Crystal record: TaTi2NbAl4 (I4/mmm)

TaTi2NbAl4 was built from TiAl (P4/mmm) by making a 3 + 3 superlattice of Ti and Nb (001) planes, then replacing 50% of the Nb by Ta in an ordered pattern.

How was it computed?
Our DFT code relaxed the cell in r2SCAN, with our DFT code's soft PAW datasets, plane waves to 500 eV, Gaussian smearing of 0.1 eV. That geometry also served for the hybrid HSE06 (our DFT code). A copy was also relaxed with PBEsol (our DFT code).

Computing times, on virtual CPUs of a shared AMD EPYC server
Method | k-points | One run
r2SCAN (our DFT code) | 7×7×7 | 2.1 min on 2 CPUs
r2SCAN (VASP) | 7×7×7 | not given
PBEsol (our DFT code) | 7×7×7 | 2.6 min on 1 CPU
r2SCAN+SOC (our DFT code) | 7×7×7 | 2.8 min on 6 CPUs
HSE06 (our DFT code) | 7×7×7 | 1.7 min on 16 CPUs
HISS (our DFT code) | 7×7×7 | 2.2 min on 16 CPUs
One run is the wall time to compute the 24-atom cell from scratch, at fixed geometry with those k-points, plus any analysis of its bands, orbitals and charges, which differs between methods.

HSE06 tends to make a metal's bands too wide and its moments too large, so a GGA is often nearer to measurement. The density of states is a broadened average over interpolated bands, and can be 20% or more from the value at the Fermi level itself. The k-mesh alone can make changes of about 3% in the density of states, so its trend here is hardly resolved.

Where are the atoms?
{"space_group": "I4/mmm (No. 139)", "abc_angstrom": [3.985, 3.985, 49.446], "angles": [90, 90, 90], "sites": [["Al", "8g", 0, 0.5, 0.0424], ["Al", "8g", 0, 0.5, 0.1269], ["Al", "8g", 0, 0.5, 0.209], ["Ta", "4e", 0, 0, 0.0846], ["Nb", "4e", 0, 0, 0.4153], ["Nb", "2a", 0, 0, 0], ["Ta", "2b", 0, 0, 0.5], ["Ti", "4e", 0, 0, 0.1683], ["Ti", "4e", 0, 0, 0.3319], ["Ti", "4e", 0, 0, 0.2499]]}

What does the calculation predict?
Method | Formation energy (eV/atom) | Volume per atom (Å³) | Density of states within 0.4 eV of E_F (states/eV per atom)
r2SCAN | −0.385 | 16.36 | 0.62
HSE06 | n/a | n/a | 0.47
PBEsol | −0.335 | 16.09 | 0.68

It has no band gap in r2SCAN. It has none in HSE06 or HISS either.

What is known of its stability?
At 0 K, the machine-learned potential PET-OMAD-S finds no imaginary vibration at the zone centre.